Relaxed structures: BiRuFe2O6

In BiRuFe2O6, every Fe atom was replaced by Al or Ti. Each began in the structure of BiRuFe2O6, and the atoms and the lattice relaxed within its symmetry.

BiRuFe2O6 (R3), spin-polarized, unstable to distortion according to a learned potential, relaxed in PBEsol (VASP):
{"group": "R3", "cell": {"a": 5.285, "c": 14.007}, "sites": [["Bi", "3a", 0, 0, 0.0039], ["Fe", "3a", 0, 0, 0.2711], ["Fe", "3a", 0, 0, 0.7881], ["O", "9b", 0.0038, 0.654, 0.5464], ["O", "9b", 0.0266, 0.423, 0.054], ["Ru", "3a", 0, 0, 0.4821]]}

BiRuAl2O6 (R3), held on the lattice of BiRuFe2O6, spin-polarized, relaxed in PBEsol (VASP):
{"group": "R3", "cell": {"a": 5.285, "c": 14.007}, "sites": [["Al", "3a", 0, 0, 0.2087], ["Al", "3a", 0, 0, 0.725], ["Bi", "3a", 0, 0, 0.992], ["O", "9b", 0.0553, 0.7135, 0.7876], ["O", "9b", 0.107, 0.3497, 0.2819], ["Ru", "3a", 0, 0, 0.5197]]}
